Relaxed structures: Ca3MnReSe7

In Ca3MnReSe7, every Mn atom was replaced by Cr or Ni. Each began in the structure of Ca3MnReSe7, and the atoms and the lattice relaxed within its symmetry.

Ca3MnReSe7 (I4mm), spin-polarized, unstable to distortion according to a learned potential, relaxed in PBEsol (VASP):
{"group": "I4mm", "cell": {"a": 4.306, "c": 31.231}, "sites": [["Ca", "2a", 0, 0, 0.3001], ["Ca", "2a", 0, 0, 0.5201], ["Ca", "2a", 0, 0, 0.6978], ["Mn", "2a", 0, 0, 0.126], ["Re", "2a", 0, 0, 0.9195], ["Se", "2a", 0, 0, 0.2029], ["Se", "2a", 0, 0, 0.7868], ["Se", "2a", 0, 0, 0.9967], ["Se", "4b", 0, 0.5, 0.0913], ["Se", "4b", 0, 0.5, 0.3837]]}
